Relaxed structures: YAsO4

Films of YAsO4 with (110) faces were cut to different thicknesses. Each has the bulk's composition, and bare surfaces. The in-plane lattice was held at the bulk's, and all atoms relaxed.

YAsO4 (I41/amd), relaxed in r2SCAN (VASP):
{"group": "I4_1/amd", "origin": 2, "cell": {"a": 7.071, "c": 6.316}, "sites": [["As", "4a", 0, 0.25, 0.875], ["O", "16h", 0, 0.0682, 0.7], ["Y", "4b", 0, 0.25, 0.375]]}

The (110) surface of YAsO4 (I41/amd), 5.0 Å film, relaxed in r2SCAN (VASP):
12
Lattice="5.9137 0.0092 0 -2.5493 5.336 0 0 0 17.3333" pbc="T T F"
O 1.305 0.67 6.441
O 2.059 4.675 6.441
As 0 0 7.273
Y 1.682 2.673 7.541
O -0.316 1.426 8.227
O 3.68 3.919 8.227
O 2.641 1.431 9.107
O 0.723 3.915 9.107
Y -1.275 2.668 9.792
As 2.957 0.005 10.06
O 4.262 0.675 10.892
O -0.898 4.67 10.892

The (110) surface of YAsO4 (I41/amd), 5.0 Å film, relaxed in PBEsol (GPAW):
12
Lattice="5.8995 0.0011 0 -2.5506 5.3197 0 0 0 17.3333" pbc="T T F"
O 1.319 0.678 6.436
O 2.03 4.643 6.436
As 0 0 7.268
Y 1.674 2.66 7.554
O -0.303 1.444 8.231
O 3.652 3.877 8.231
O 2.647 1.445 9.102
O 0.702 3.876 9.102
Y -1.275 2.66 9.78
As 2.95 0.001 10.066
O 4.269 0.678 10.898
O -0.92 4.643 10.898

The (110) surface of YAsO4 (I41/amd), 7.5 Å film, relaxed in r2SCAN (VASP):
18
Lattice="5.9137 0.0092 0 -2.5493 5.336 0 0 0 19.8372" pbc="T T F"
O 1.301 0.67 6.455
O 2.064 4.675 6.455
As 0 0 7.307
Y 1.682 2.673 7.518
O -0.291 1.415 8.274
O 3.655 3.931 8.274
O 2.757 1.43 9.029
O 0.607 3.915 9.029
As 2.957 0.005 9.919
Y -1.275 2.668 9.919
O 4.329 0.441 10.809
O -0.964 4.904 10.809
O 0.281 2.323 11.564
O 3.083 3.022 11.564
Y 0 0 12.319
As 1.682 2.673 12.53
O 1.64 1.21 13.382
O 1.724 4.135 13.382

The (110) surface of YAsO4 (I41/amd), 7.5 Å film, relaxed in PBEsol (GPAW):
18
Lattice="5.8995 0.0011 0 -2.5506 5.3197 0 0 0 19.8372" pbc="T T F"
O 1.313 0.68 6.453
O 2.036 4.641 6.453
As 0 0 7.308
Y 1.674 2.66 7.53
O -0.282 1.432 8.282
O 3.63 3.889 8.282
O 2.759 1.442 9.024
O 0.59 3.879 9.024
As 2.95 0.001 9.919
Y -1.275 2.66 9.919
O 4.332 0.452 10.813
O -0.983 4.869 10.813
O 0.262 2.295 11.555
O 3.087 3.026 11.555
Y 0 0 12.307
As 1.674 2.66 12.529
O 1.629 1.183 13.384
O 1.72 4.138 13.384

The (110) surface of YAsO4 (I41/amd), 10.0 Å film, relaxed in r2SCAN (VASP):
24
Lattice="5.9137 0.0092 0 -2.5493 5.336 0 0 0 22.3411" pbc="T T F"
O 1.301 0.674 6.452
O 2.063 4.672 6.452
As 0 0 7.3
Y 1.682 2.673 7.523
O -0.299 1.415 8.264
O 3.663 3.93 8.264
O 2.747 1.43 9.04
O 0.617 3.916 9.04
As 2.957 0.005 9.941
Y -1.275 2.668 9.898
O 4.309 0.467 10.844
O -0.944 4.878 10.844
O 0.33 2.21 11.497
O 3.034 3.135 11.497
Y 0 0 12.443
As 1.682 2.673 12.4
O 1.892 1.248 13.301
O 1.472 4.098 13.301
O 4.938 1.262 14.077
O -1.574 4.083 14.077
Y 2.957 0.005 14.818
As -1.275 2.668 15.041
O 3.338 2.004 15.889
O 0.026 3.342 15.889

The (110) surface of YAsO4 (I41/amd), 10.0 Å film, relaxed in PBEsol (GPAW):
24
Lattice="5.8995 0.0011 0 -2.5506 5.3197 0 0 0 22.3411" pbc="T T F"
O 1.313 0.683 6.45
O 2.035 4.638 6.45
As 0 0 7.301
Y 1.674 2.66 7.536
O -0.288 1.433 8.273
O 3.637 3.888 8.273
O 2.752 1.442 9.036
O 0.597 3.879 9.036
As 2.95 0.001 9.944
Y -1.275 2.66 9.896
O 4.315 0.474 10.848
O -0.966 4.846 10.848
O 0.31 2.187 11.493
O 3.039 3.134 11.493
Y 0 0 12.445
As 1.674 2.66 12.397
O 1.873 1.219 13.305
O 1.476 4.102 13.305
O 4.912 1.228 14.068
O -1.563 4.092 14.068
Y 2.95 0.001 14.805
As -1.275 2.66 15.04
O 3.311 1.978 15.891
O 0.038 3.342 15.891
